Relaxed structures: Zr5Al2Sn

In Zr5Al2Sn, one Zr atom in 20 (14-fold site) was replaced by Sc, Ti or Hf. All runs used one cell of 32 atoms, in which the atoms and the lattice relaxed.

Sc substituting for Zr (14-fold site) in Zr5Al2Sn (Fmmm), 1 in 20, relaxed in r2SCAN:
{"group": "C2/m", "cell": {"a": 10.444, "b": 12.553, "c": 10.453, "beta": 90.02}, "sites": [["Al", "4i", 0.117, 0.5, 0.7495], ["Al", "4i", 0.1189, 0, 0.2508], ["Al", "4i", 0.2486, 0.5, 0.1182], ["Al", "4i", 0.2489, 0.5, 0.3825], ["Sc", "2a", 0, 0, 0], ["Sn", "4g", 0, 0.2486, 0], ["Sn", "4h", 0, 0.2504, 0.5], ["Zr", "2b", 0, 0.5, 0], ["Zr", "2c", 0, 0, 0.5], ["Zr", "2d", 0, 0.5, 0.5], ["Zr", "8j", 0.0905, 0.3475, 0.2498], ["Zr", "8j", 0.0918, 0.1515, 0.7473], ["Zr", "8j", 0.247, 0.3469, 0.9074], ["Zr", "8j", 0.2498, 0.1514, 0.4093]]}

Sc substituting for Zr (14-fold site) in Zr5Al2Sn (Fmmm), 1 in 20, relaxed in PBEsol:
{"group": "C2/m", "cell": {"a": 10.354, "b": 12.382, "c": 10.362, "beta": 90.02}, "sites": [["Al", "4i", 0.1161, 0.5, 0.7495], ["Al", "4i", 0.1178, 0, 0.2502], ["Al", "4i", 0.2489, 0.5, 0.3831], ["Al", "4i", 0.2493, 0.5, 0.1169], ["Sc", "2a", 0, 0, 0], ["Sn", "4g", 0, 0.2482, 0], ["Sn", "4h", 0, 0.2507, 0.5], ["Zr", "2b", 0, 0.5, 0], ["Zr", "2c", 0, 0, 0.5], ["Zr", "2d", 0, 0.5, 0.5], ["Zr", "8j", 0.0912, 0.3459, 0.2493], ["Zr", "8j", 0.092, 0.1533, 0.7471], ["Zr", "8j", 0.2467, 0.3452, 0.9072], ["Zr", "8j", 0.2496, 0.1527, 0.4089]]}

Sc substituting for Zr (14-fold site) in Zr5Al2Sn (Fmmm), 1 in 20, relaxed in HSE06:
{"group": "C2/m", "cell": {"a": 10.455, "b": 12.445, "c": 10.455, "beta": 90.03}, "sites": [["Al", "4i", 0.1151, 0.5, 0.7491], ["Al", "4i", 0.119, 0, 0.2515], ["Al", "4i", 0.2474, 0.5, 0.1168], ["Al", "4i", 0.2479, 0.5, 0.3854], ["Sc", "2a", 0, 0, 0], ["Sn", "4g", 0, 0.2487, 0], ["Sn", "4h", 0, 0.2503, 0.5], ["Zr", "2b", 0, 0.5, 0], ["Zr", "2c", 0, 0, 0.5], ["Zr", "2d", 0, 0.5, 0.5], ["Zr", "8j", 0.0907, 0.347, 0.2501], ["Zr", "8j", 0.0929, 0.1499, 0.747], ["Zr", "8j", 0.2464, 0.346, 0.9048], ["Zr", "8j", 0.2499, 0.3473, 0.5931]]}

Ti substituting for Zr (14-fold site) in Zr5Al2Sn (Fmmm), 1 in 20, relaxed in r2SCAN:
{"group": "C2/m", "cell": {"a": 10.389, "b": 12.556, "c": 10.399, "beta": 90.0}, "sites": [["Al", "4i", 0.115, 0, 0.2453], ["Al", "4i", 0.1177, 0.5, 0.7505], ["Al", "4i", 0.2453, 0, 0.885], ["Al", "4i", 0.2495, 0, 0.6182], ["Sn", "4g", 0, 0.2467, 0], ["Sn", "4h", 0, 0.2507, 0.5], ["Ti", "2a", 0, 0, 0], ["Zr", "2b", 0, 0.5, 0], ["Zr", "2c", 0, 0, 0.5], ["Zr", "2d", 0, 0.5, 0.5], ["Zr", "8j", 0.0904, 0.1519, 0.7504], ["Zr", "8j", 0.0921, 0.3485, 0.2487], ["Zr", "8j", 0.2489, 0.1509, 0.4083], ["Zr", "8j", 0.2499, 0.1518, 0.0902]]}

Ti substituting for Zr (14-fold site) in Zr5Al2Sn (Fmmm), 1 in 20, relaxed in PBEsol:
{"group": "C2/m", "cell": {"a": 10.304, "b": 12.379, "c": 10.311, "beta": 90.0}, "sites": [["Al", "4i", 0.1142, 0, 0.2446], ["Al", "4i", 0.1171, 0.5, 0.7502], ["Al", "4i", 0.2447, 0, 0.8862], ["Al", "4i", 0.2499, 0, 0.6174], ["Sn", "4g", 0, 0.2455, 0], ["Sn", "4h", 0, 0.2511, 0.5], ["Ti", "2a", 0, 0, 0], ["Zr", "2b", 0, 0.5, 0], ["Zr", "2c", 0, 0, 0.5], ["Zr", "2d", 0, 0.5, 0.5], ["Zr", "8j", 0.0907, 0.1532, 0.7496], ["Zr", "8j", 0.092, 0.3471, 0.2482], ["Zr", "8j", 0.2486, 0.1525, 0.4078], ["Zr", "8j", 0.2491, 0.3463, 0.909]]}

Ti substituting for Zr (14-fold site) in Zr5Al2Sn (Fmmm), 1 in 20, relaxed in HSE06 (doubtful: this method may have relaxed the cell to another structure than the given one):
{"group": "C2/m", "cell": {"a": 10.385, "b": 12.444, "c": 10.426, "beta": 90.04}, "sites": [["Al", "4i", 0.109, 0, 0.2467], ["Al", "4i", 0.1125, 0.5, 0.7505], ["Al", "4i", 0.2452, 0, 0.8812], ["Al", "4i", 0.2494, 0, 0.6203], ["Sn", "4g", 0, 0.2476, 0], ["Sn", "4h", 0, 0.2505, 0.5], ["Ti", "2a", 0, 0, 0], ["Zr", "2b", 0, 0.5, 0], ["Zr", "2c", 0, 0, 0.5], ["Zr", "2d", 0, 0.5, 0.5], ["Zr", "8j", 0.0985, 0.1577, 0.7509], ["Zr", "8j", 0.0993, 0.3427, 0.2491], ["Zr", "8j", 0.2487, 0.1457, 0.0835], ["Zr", "8j", 0.2491, 0.1459, 0.4147]]}

Hf substituting for Zr (14-fold site) in Zr5Al2Sn (Fmmm), 1 in 20, relaxed in r2SCAN:
{"group": "C2/m", "cell": {"a": 10.425, "b": 12.551, "c": 10.437, "beta": 90.0}, "sites": [["Al", "4i", 0.117, 0, 0.2492], ["Al", "4i", 0.1175, 0.5, 0.7502], ["Al", "4i", 0.2492, 0, 0.8829], ["Al", "4i", 0.2498, 0, 0.6177], ["Hf", "2a", 0, 0, 0], ["Sn", "4g", 0, 0.2491, 0], ["Sn", "4h", 0, 0.25, 0.5], ["Zr", "2b", 0, 0.5, 0], ["Zr", "2c", 0, 0, 0.5], ["Zr", "2d", 0, 0.5, 0.5], ["Zr", "8j", 0.0908, 0.1517, 0.7501], ["Zr", "8j", 0.0913, 0.3483, 0.2498], ["Zr", "8j", 0.2499, 0.1514, 0.4087], ["Zr", "8j", 0.2499, 0.3485, 0.9092]]}

Hf substituting for Zr (14-fold site) in Zr5Al2Sn (Fmmm), 1 in 20, relaxed in PBEsol:
{"group": "C2/m", "cell": {"a": 10.34, "b": 12.377, "c": 10.348, "beta": 90.0}, "sites": [["Al", "4i", 0.1164, 0, 0.2492], ["Al", "4i", 0.1168, 0.5, 0.75], ["Al", "4i", 0.2492, 0, 0.8838], ["Al", "4i", 0.25, 0, 0.6168], ["Hf", "2a", 0, 0, 0], ["Sn", "4g", 0, 0.2491, 0], ["Sn", "4h", 0, 0.2502, 0.5], ["Zr", "2b", 0, 0.5, 0], ["Zr", "2c", 0, 0, 0.5], ["Zr", "2d", 0, 0.5, 0.5], ["Zr", "8j", 0.0909, 0.1531, 0.7498], ["Zr", "8j", 0.0914, 0.3468, 0.2496], ["Zr", "8j", 0.2497, 0.3467, 0.9086], ["Zr", "8j", 0.2497, 0.1532, 0.4082]]}

Hf substituting for Zr (14-fold site) in Zr5Al2Sn (Fmmm), 1 in 20, relaxed in HSE06:
{"group": "C2/m", "cell": {"a": 10.418, "b": 12.471, "c": 10.435, "beta": 90.0}, "sites": [["Al", "4i", 0.1153, 0, 0.7504], ["Al", "4i", 0.1154, 0.5, 0.25], ["Al", "4i", 0.2496, 0, 0.1161], ["Al", "4i", 0.25, 0, 0.3836], ["Hf", "2a", 0, 0, 0], ["Sn", "4g", 0, 0.2493, 0], ["Sn", "4h", 0, 0.2501, 0.5], ["Zr", "2b", 0, 0.5, 0], ["Zr", "2c", 0, 0, 0.5], ["Zr", "2d", 0, 0.5, 0.5], ["Zr", "8j", 0.0933, 0.1528, 0.2502], ["Zr", "8j", 0.0939, 0.3472, 0.7502], ["Zr", "8j", 0.2497, 0.3486, 0.0916], ["Zr", "8j", 0.2498, 0.1513, 0.5919]]}
